Relaxed structures: Pb3ZrTi2O9

In Pb3ZrTi2O9, every Ti atom was replaced by Nb, Sn or Hf. Each began in the structure of Pb3ZrTi2O9, and the atoms and the lattice relaxed within its symmetry.

Pb3ZrTi2O9 (P4/mmm), unstable to distortion according to a learned potential, relaxed in rSCAN (VASP):
{"group": "P4/mmm", "cell": {"a": 4.018, "c": 11.946}, "sites": [["O", "1c", 0.5, 0.5, 0], ["O", "2e", 0, 0.5, 0.5], ["O", "2h", 0.5, 0.5, 0.322], ["O", "4i", 0, 0.5, 0.1625], ["Pb", "1a", 0, 0, 0], ["Pb", "2g", 0, 0, 0.3197], ["Ti", "2h", 0.5, 0.5, 0.1627], ["Zr", "1d", 0.5, 0.5, 0.5]]}

Pb3ZrNb2O9 (P4/mmm), unstable to distortion according to a learned potential, relaxed in PBEsol (VASP):
{"group": "P4/mmm", "cell": {"a": 4.071, "c": 12.23}, "sites": [["Nb", "2h", 0.5, 0.5, 0.1634], ["O", "1c", 0.5, 0.5, 0], ["O", "2e", 0, 0.5, 0.5], ["O", "2h", 0.5, 0.5, 0.3283], ["O", "4i", 0, 0.5, 0.1628], ["Pb", "1a", 0, 0, 0], ["Pb", "2g", 0, 0, 0.3335], ["Zr", "1d", 0.5, 0.5, 0.5]]}

Pb3ZrNb2O9 (P4/mmm), unstable to distortion according to a learned potential, relaxed in rSCAN (VASP):
{"group": "P4/mmm", "cell": {"a": 4.095, "c": 12.324}, "sites": [["Nb", "2h", 0.5, 0.5, 0.1638], ["O", "1c", 0.5, 0.5, 0], ["O", "2e", 0, 0.5, 0.5], ["O", "2h", 0.5, 0.5, 0.3303], ["O", "4i", 0, 0.5, 0.1633], ["Pb", "1a", 0, 0, 0], ["Pb", "2g", 0, 0, 0.3344], ["Zr", "1d", 0.5, 0.5, 0.5]]}

Pb3ZrSn2O9 (P4/mmm), unstable to distortion according to a learned potential, relaxed in r2SCAN (VASP):
{"group": "P4/mmm", "cell": {"a": 4.118, "c": 12.275}, "sites": [["O", "1c", 0.5, 0.5, 0], ["O", "2e", 0, 0.5, 0.5], ["O", "2h", 0.5, 0.5, 0.33], ["O", "4i", 0, 0.5, 0.1657], ["Pb", "1a", 0, 0, 0], ["Pb", "2g", 0, 0, 0.3296], ["Sn", "2h", 0.5, 0.5, 0.1654], ["Zr", "1d", 0.5, 0.5, 0.5]]}

Pb3ZrSn2O9 (P4/mmm), unstable to distortion according to a learned potential, relaxed in PBEsol (VASP):
{"group": "P4/mmm", "cell": {"a": 4.109, "c": 12.236}, "sites": [["O", "1c", 0.5, 0.5, 0], ["O", "2e", 0, 0.5, 0.5], ["O", "2h", 0.5, 0.5, 0.3307], ["O", "4i", 0, 0.5, 0.1663], ["Pb", "1a", 0, 0, 0], ["Pb", "2g", 0, 0, 0.3302], ["Sn", "2h", 0.5, 0.5, 0.1657], ["Zr", "1d", 0.5, 0.5, 0.5]]}

Pb3ZrHf2O9 (P4/mmm), unstable to distortion according to a learned potential, relaxed in PBEsol (VASP):
{"group": "P4/mmm", "cell": {"a": 4.119, "c": 12.36}, "sites": [["Hf", "2h", 0.5, 0.5, 0.166], ["O", "1c", 0.5, 0.5, 0], ["O", "2e", 0, 0.5, 0.5], ["O", "2h", 0.5, 0.5, 0.3318], ["O", "4i", 0, 0.5, 0.166], ["Pb", "1a", 0, 0, 0], ["Pb", "2g", 0, 0, 0.332], ["Zr", "1d", 0.5, 0.5, 0.5]]}

Pb3ZrHf2O9 (P4/mmm), unstable to distortion according to a learned potential, relaxed in rSCAN (VASP):
{"group": "P4/mmm", "cell": {"a": 4.119, "c": 12.362}, "sites": [["Hf", "2h", 0.5, 0.5, 0.1659], ["O", "1c", 0.5, 0.5, 0], ["O", "2e", 0, 0.5, 0.5], ["O", "2h", 0.5, 0.5, 0.3315], ["O", "4i", 0, 0.5, 0.1659], ["Pb", "1a", 0, 0, 0], ["Pb", "2g", 0, 0, 0.3314], ["Zr", "1d", 0.5, 0.5, 0.5]]}

Pb3ZrSn2O9 (P4/mmm), held on the lattice of Pb3ZrTi2O9, relaxed in r2SCAN (VASP):
{"group": "P4/mmm", "cell": {"a": 4.035, "c": 11.984}, "sites": [["O", "1c", 0.5, 0.5, 0], ["O", "2e", 0, 0.5, 0.5], ["O", "2h", 0.5, 0.5, 0.3301], ["O", "4i", 0, 0.5, 0.1657], ["Pb", "1a", 0, 0, 0], ["Pb", "2g", 0, 0, 0.3303], ["Sn", "2h", 0.5, 0.5, 0.1653], ["Zr", "1d", 0.5, 0.5, 0.5]]}

Pb3ZrSn2O9 (P4/mmm), held on the lattice of Pb3ZrTi2O9, relaxed in PBEsol (VASP):
{"group": "P4/mmm", "cell": {"a": 4.017, "c": 11.927}, "sites": [["O", "1c", 0.5, 0.5, 0], ["O", "2e", 0, 0.5, 0.5], ["O", "2h", 0.5, 0.5, 0.3307], ["O", "4i", 0, 0.5, 0.1661], ["Pb", "1a", 0, 0, 0], ["Pb", "2g", 0, 0, 0.3308], ["Sn", "2h", 0.5, 0.5, 0.1655], ["Zr", "1d", 0.5, 0.5, 0.5]]}

Pb3ZrSn2O9 (P4/mmm), held on the lattice of Pb3ZrTi2O9, relaxed in rSCAN (VASP):
{"group": "P4/mmm", "cell": {"a": 4.018, "c": 11.945}, "sites": [["O", "1c", 0.5, 0.5, 0], ["O", "2e", 0, 0.5, 0.5], ["O", "2h", 0.5, 0.5, 0.3299], ["O", "4i", 0, 0.5, 0.1655], ["Pb", "1a", 0, 0, 0], ["Pb", "2g", 0, 0, 0.3294], ["Sn", "2h", 0.5, 0.5, 0.1651], ["Zr", "1d", 0.5, 0.5, 0.5]]}
